Relaxed structures: LaCd

Hydrostatic pressure was applied to LaCd. The atoms and the lattice relaxed at each pressure.

LaCd (Pm-3m), relaxed in PBEsol (VASP):
{"group": "Pm-3m", "cell": {"a": 3.86}, "sites": [["Cd", "1a", 0, 0, 0], ["La", "1b", 0.5, 0.5, 0.5]]}

LaCd (Pm-3m), relaxed in LDA (Quantum ESPRESSO):
{"group": "Pm-3m", "cell": {"a": 3.816}, "sites": [["Cd", "1a", 0, 0, 0], ["La", "1b", 0.5, 0.5, 0.5]]}

LaCd (Pm-3m), relaxed in revTPSS (VASP):
{"group": "Pm-3m", "cell": {"a": 3.875}, "sites": [["Cd", "1a", 0, 0, 0], ["La", "1b", 0.5, 0.5, 0.5]]}

LaCd (Pm-3m), at 1 GPa, relaxed in PBEsol (VASP):
{"group": "Pm-3m", "cell": {"a": 3.835}, "sites": [["Cd", "1a", 0, 0, 0], ["La", "1b", 0.5, 0.5, 0.5]]}

LaCd (Pm-3m), at 2 GPa, relaxed in PBEsol (VASP):
{"group": "Pm-3m", "cell": {"a": 3.813}, "sites": [["Cd", "1a", 0, 0, 0], ["La", "1b", 0.5, 0.5, 0.5]]}

LaCd (Pm-3m), at 2 GPa, relaxed in LDA (Quantum ESPRESSO):
{"group": "Pm-3m", "cell": {"a": 3.773}, "sites": [["Cd", "1a", 0, 0, 0], ["La", "1b", 0.5, 0.5, 0.5]]}

LaCd (Pm-3m), at 2 GPa, relaxed in revTPSS (VASP):
{"group": "Pm-3m", "cell": {"a": 3.827}, "sites": [["Cd", "1a", 0, 0, 0], ["La", "1b", 0.5, 0.5, 0.5]]}

LaCd (Pm-3m), at 3 GPa, relaxed in PBEsol (VASP):
{"group": "Pm-3m", "cell": {"a": 3.791}, "sites": [["Cd", "1a", 0, 0, 0], ["La", "1b", 0.5, 0.5, 0.5]]}
